Relaxed structures: VNi2

Biaxial strain was applied to VNi2 in the (001) plane. Positive strain is tensile. The atoms and the rest of the lattice relaxed, so that the only stress is the imposed one.

VNi2 (Immm), relaxed in HISS:
{"group": "Immm", "cell": {"a": 2.456, "b": 3.549, "c": 7.47}, "sites": [["Ni", "4i", 0, 0, 0.3316], ["V", "2a", 0, 0, 0]]}

VNi2 (Immm), +1.2% biaxial strain in the (001) plane, relaxed in r2SCAN:
{"group": "Immm", "cell": {"a": 2.533, "b": 3.573, "c": 7.474}, "sites": [["Ni", "4i", 0, 0, 0.3314], ["V", "2a", 0, 0, 0]]}

VNi2 (Immm), +1.2% biaxial strain in the (001) plane, relaxed in PBEsol:
{"group": "Immm", "cell": {"a": 2.525, "b": 3.562, "c": 7.445}, "sites": [["Ni", "4i", 0, 0, 0.3317], ["V", "2a", 0, 0, 0]]}

VNi2 (Immm), +1.2% biaxial strain in the (001) plane, relaxed in HSE06:
{"group": "Immm", "cell": {"a": 2.516, "b": 3.574, "c": 7.451}, "sites": [["Ni", "4i", 0, 0, 0.3316], ["V", "2a", 0, 0, 0]]}

VNi2 (Immm), +1.2% biaxial strain in the (001) plane, relaxed in HISS:
{"group": "Immm", "cell": {"a": 2.485, "b": 3.592, "c": 7.401}, "sites": [["Ni", "4i", 0, 0, 0.3308], ["V", "2a", 0, 0, 0]]}

VNi2 (Immm), +2.4% biaxial strain in the (001) plane, relaxed in r2SCAN:
{"group": "Immm", "cell": {"a": 2.563, "b": 3.616, "c": 7.416}, "sites": [["Ni", "4i", 0, 0, 0.3309], ["V", "2a", 0, 0, 0]]}

VNi2 (Immm), +2.4% biaxial strain in the (001) plane, relaxed in PBEsol:
{"group": "Immm", "cell": {"a": 2.555, "b": 3.604, "c": 7.388}, "sites": [["Ni", "4i", 0, 0, 0.3313], ["V", "2a", 0, 0, 0]]}

VNi2 (Immm), +2.4% biaxial strain in the (001) plane, relaxed in HSE06:
{"group": "Immm", "cell": {"a": 2.545, "b": 3.617, "c": 7.389}, "sites": [["Ni", "4i", 0, 0, 0.3309], ["V", "2a", 0, 0, 0]]}

VNi2 (Immm), +2.4% biaxial strain in the (001) plane, relaxed in HISS:
{"group": "Immm", "cell": {"a": 2.515, "b": 3.634, "c": 7.339}, "sites": [["Ni", "4i", 0, 0, 0.3302], ["V", "2a", 0, 0, 0]]}

VNi2 (Immm), +3.6% biaxial strain in the (001) plane, relaxed in r2SCAN:
{"group": "Immm", "cell": {"a": 2.593, "b": 3.658, "c": 7.361}, "sites": [["Ni", "4i", 0, 0, 0.3304], ["V", "2a", 0, 0, 0]]}

VNi2 (Immm), +3.6% biaxial strain in the (001) plane, relaxed in PBEsol:
{"group": "Immm", "cell": {"a": 2.585, "b": 3.647, "c": 7.336}, "sites": [["Ni", "4i", 0, 0, 0.3309], ["V", "2a", 0, 0, 0]]}

VNi2 (Immm), +3.6% biaxial strain in the (001) plane, relaxed in HSE06:
{"group": "Immm", "cell": {"a": 2.575, "b": 3.659, "c": 7.331}, "sites": [["Ni", "4i", 0, 0, 0.3303], ["V", "2a", 0, 0, 0]]}

VNi2 (Immm), +3.6% biaxial strain in the (001) plane, relaxed in HISS:
{"group": "Immm", "cell": {"a": 2.544, "b": 3.677, "c": 7.284}, "sites": [["Ni", "4i", 0, 0, 0.3295], ["V", "2a", 0, 0, 0]]}

VNi2 (Immm), +3.6% biaxial strain in the (001) plane, other dimensions held, relaxed in r2SCAN:
{"group": "Immm", "cell": {"a": 2.593, "b": 3.658, "c": 7.537}, "sites": [["Ni", "4i", 0, 0, 0.3311], ["V", "2a", 0, 0, 0]]}

VNi2 (Immm), +3.6% biaxial strain in the (001) plane, other dimensions held, relaxed in PBEsol:
{"group": "Immm", "cell": {"a": 2.585, "b": 3.647, "c": 7.507}, "sites": [["Ni", "4i", 0, 0, 0.3315], ["V", "2a", 0, 0, 0]]}

VNi2 (Immm), +3.6% biaxial strain in the (001) plane, other dimensions held, relaxed in HSE06:
{"group": "Immm", "cell": {"a": 2.575, "b": 3.659, "c": 7.521}, "sites": [["Ni", "4i", 0, 0, 0.3312], ["V", "2a", 0, 0, 0]]}

VNi2 (Immm), +3.6% biaxial strain in the (001) plane, other dimensions held, relaxed in HISS:
{"group": "Immm", "cell": {"a": 2.544, "b": 3.677, "c": 7.471}, "sites": [["Ni", "4i", 0, 0, 0.3303], ["V", "2a", 0, 0, 0]]}
